Crystal record: PbCd3Se4 (Pm)

The starting structure is that of CdSe (P6_3mc), with 1/4 of the Cd replaced by Pb in one ordered arrangement.

Our DFT code relaxed the cell in r2SCAN, with our DFT code's soft PAW datasets, plane waves to 500 eV, Gaussian smearing of 0.02 eV. A copy was also relaxed with PBEsol (our DFT code) and the machine-learned potential MACE-MPA-0+D3(BJ).

Computing times, on virtual CPUs of a shared AMD EPYC server
Method | k-points | One run
r2SCAN (our DFT code) | 4×6×4 | 1.8 min on 1 CPU
r2SCAN (VASP) | 4×6×4 | not given
PBEsol (our DFT code) | 4×6×4 | 66 s on 1 CPU
r2SCAN+rVV10 (our DFT code) | 4×6×4 | 61 s on 1 CPU
HISS (our DFT code) | 2×3×2 | 91 s on 1 CPU
HSE06 (our DFT code) | 2×3×2 | 83 s on 1 CPU
MACE-MPA-0+D3(BJ) | n/a | under 1 s on 1 CPU
One run is the wall time to compute the 8-atom cell from scratch, at fixed geometry with those k-points, plus any analysis of its bands, orbitals and charges, which differs between methods. Semilocal runs correct the energies, forces and stresses of HISS (our DFT code) and HSE06 (our DFT code) for a coarse k-mesh, and a single run's time leaves them out.

The crystal is monoclinic (Pm). Its primitive cell in POSCAR format:
PbCd3Se4
1.0
7.4662 0 -0.4579
0 4.3519 0
-0.4908 0 7.5439
Se Cd Pb
4 3 1
Direct
0.1229 0 0.8303
0.5868 0.5 0.7031
0.1608 0.5 0.2928
0.652 0 0.1993
0.4848 0 0.8615
0.5154 0.5 0.3458
0.0038 0 0.1486
0.97 0.5 0.6186

Cd has 4 Se at 2.63 to 2.71 Å; Pb has 4 Se at 2.85 to 3.01 Å.

At 0 K, PBEsol finds almost no stiffness against one strain.

Method | Formation energy (eV/atom) | Bulk modulus (GPa)
r2SCAN | −0.660 | n/a
PBEsol | −0.471 | n/a
MACE-MPA-0+D3(BJ) | −0.493 | 25